Relaxed structures: Cu2CdSnO4

Biaxial strain was applied to Cu2CdSnO4 in the (10-10) plane. Positive strain is tensile. The atoms and the rest of the lattice relaxed, so that the only stress is the imposed one.

Cu2CdSnO4 (P-3m1), -0.5% biaxial strain in the (10-10) plane, spin-polarized, relaxed in PBEsol (VASP):
{"group": "C2/m", "cell": {"a": 5.944, "b": 3.394, "c": 11.432, "beta": 90.0}, "sites": [["Cd", "2c", 0, 0, 0.5], ["Cu", "4i", 0.1674, 0.5, 0.7508], ["O", "4i", 0.1673, 0.5, 0.9123], ["O", "4i", 0.1675, 0.5, 0.5977], ["Sn", "2a", 0, 0, 0]]}

Cu2CdSnO4 (P-3m1), +0.5% biaxial strain in the (10-10) plane, spin-polarized, relaxed in PBEsol (VASP):
{"group": "C2/m", "cell": {"a": 5.872, "b": 3.428, "c": 11.547, "beta": 90.01}, "sites": [["Cd", "2c", 0, 0, 0.5], ["Cu", "4i", 0.1662, 0.5, 0.2494], ["O", "4i", 0.1659, 0.5, 0.4014], ["O", "4i", 0.166, 0.5, 0.0886], ["Sn", "2a", 0, 0, 0]]}

Cu2CdSnO4 (P-3m1), +1% biaxial strain in the (10-10) plane, spin-polarized, relaxed in PBEsol (VASP):
{"group": "C2/m", "cell": {"a": 5.837, "b": 3.445, "c": 11.604, "beta": 90.02}, "sites": [["Cd", "2c", 0, 0, 0.5], ["Cu", "4i", 0.1656, 0.5, 0.2494], ["O", "4i", 0.165, 0.5, 0.401], ["O", "4i", 0.1652, 0.5, 0.089], ["Sn", "2a", 0, 0, 0]]}

Cu2CdSnO4 (P-3m1), +1% biaxial strain in the (10-10) plane, other dimensions held, spin-polarized, relaxed in PBEsol (VASP):
{"group": "C2/m", "cell": {"a": 5.908, "b": 3.445, "c": 11.604, "beta": 90.0}, "sites": [["Cd", "2c", 0, 0, 0.5], ["Cu", "4i", 0.1663, 0.5, 0.2494], ["O", "4i", 0.166, 0.5, 0.4012], ["O", "4i", 0.1661, 0.5, 0.0888], ["Sn", "2a", 0, 0, 0]]}
